Relaxed structures: CrTiNbN3

In CrTiNbN3, every Nb atom was replaced by V, Mo, Ta or W. Each began in the structure of CrTiNbN3, and the atoms and the lattice relaxed within its symmetry.

CrTiNbN3 (P3m1), unstable to distortion according to a learned potential, relaxed in PBE (Quantum ESPRESSO) (doubtful):
{"group": "P3m1", "cell": {"a": 3.001, "c": 14.716}, "sites": [["Cr", "1b", "1/3", "2/3", 0.6645], ["Cr", "1c", "2/3", "1/3", 0.351], ["N", "1a", 0, 0, 0.2657], ["N", "1a", 0, 0, 0.7379], ["N", "1b", "1/3", "2/3", 0.4205], ["N", "1b", "1/3", "2/3", 0.9003], ["N", "1c", "2/3", "1/3", 0.0856], ["N", "1c", "2/3", "1/3", 0.5831], ["Nb", "1a", 0, 0, 0.9935], ["Nb", "1b", "1/3", "2/3", 0.1769], ["Ti", "1a", 0, 0, 0.5021], ["Ti", "1c", "2/3", "1/3", 0.8188]]}
